Relaxed structures: Ti2Sn

Superlattices of Ti2Sn and Ti2Sb were built with (0001) interfaces. Each has n planes of Sn and then n of Sb, and n was varied. Each stands free: its atoms and lattice relaxed, so the two kinds of layer share one in-plane lattice. The two pure crystals are given unstrained, in the same structure.

Ti4SnSb (P-6m2), 1 + 1 superlattice, relaxed in PBEsol (GPAW):
{"group": "P-6m2", "cell": {"a": 4.694, "c": 5.532}, "sites": [["Sb", "1f", "2/3", "1/3", 0.5], ["Sn", "1c", "1/3", "2/3", 0], ["Ti", "1d", "1/3", "2/3", 0.5], ["Ti", "1e", "2/3", "1/3", 0], ["Ti", "2g", 0, 0, 0.2495]]}

Ti4SnSb (P-3m1), 2 + 2 superlattice, relaxed in PBEsol (GPAW):
{"group": "P-3m1", "cell": {"a": 4.691, "c": 11.079}, "sites": [["Sb", "2d", "1/3", "2/3", 0.6252], ["Sn", "2d", "1/3", "2/3", 0.1237], ["Ti", "1a", 0, 0, 0], ["Ti", "1b", 0, 0, 0.5], ["Ti", "2c", 0, 0, 0.2506], ["Ti", "2d", "1/3", "2/3", 0.3765], ["Ti", "2d", "1/3", "2/3", 0.8719]]}
